Relaxed structures: HfTiN

Biaxial strain was applied to HfTiN in the (010) plane. Positive strain is tensile. Indices refer to the conventional cell of the ordered crystal (Pmn21). On the tetragonal axes of the simpler crystal in which Ti and Hf aren't told apart, (010) is of the type {100}. The atoms and the rest of the lattice relaxed, so that the only stress is the imposed one.

HfTiN (Pmn21), -1.2% biaxial strain in the (010) plane, relaxed in PBEsol (VASP):
{"group": "Pmn2_1", "cell": {"a": 3.081, "b": 5.211, "c": 5.007}, "sites": [["Hf", "2a", 0, 0.0673, 0.273], ["N", "2a", 0, 0.7304, 0.0048], ["Ti", "2a", 0, 0.4324, 0.7222]]}

HfTiN (Pmn21), +1.2% biaxial strain in the (010) plane, relaxed in PBEsol (VASP):
{"group": "Pmn2_1", "cell": {"a": 3.156, "b": 5.073, "c": 5.129}, "sites": [["Hf", "2a", 0, 0.0484, 0.2932], ["N", "2a", 0, 0.7309, 0.0033], ["Ti", "2a", 0, 0.4526, 0.7035]]}

HfTiN (Pmn21), +2.4% biaxial strain in the (010) plane, relaxed in PBEsol (VASP):
{"group": "Pmn2_1", "cell": {"a": 3.193, "b": 5.0, "c": 5.19}, "sites": [["Hf", "2a", 0, 0.0375, 0.3046], ["N", "2a", 0, 0.7315, 0.0027], ["Ti", "2a", 0, 0.4645, 0.6926]]}

HfTiN (Pmn21), +2.4% biaxial strain in the (010) plane, other dimensions held, relaxed in PBEsol (VASP):
{"group": "Pmn2_1", "cell": {"a": 3.193, "b": 5.144, "c": 5.19}, "sites": [["Hf", "2a", 0, 0.0492, 0.2935], ["N", "2a", 0, 0.732, 0.003], ["Ti", "2a", 0, 0.4513, 0.7035]]}
